Relaxed structures: Mg2Ge

In Mg2Ge, every Ge atom was replaced by Si or Sn. Each began in the structure of Mg2Ge, and the atoms and the lattice relaxed within its symmetry.

Mg2Sn (Fm-3m), held on the lattice of Mg2Ge, relaxed in PBEsol (GPAW):
{"group": "Fm-3m", "cell": {"a": 6.367}, "sites": [["Mg", "8c", 0.25, 0.25, 0.25], ["Sn", "4a", 0, 0, 0]]}

Mg2Sn (Fm-3m), held on the lattice of Mg2Ge, relaxed in PBE (VASP):
{"group": "Fm-3m", "cell": {"a": 6.424}, "sites": [["Mg", "8c", 0.25, 0.25, 0.25], ["Sn", "4a", 0, 0, 0]]}
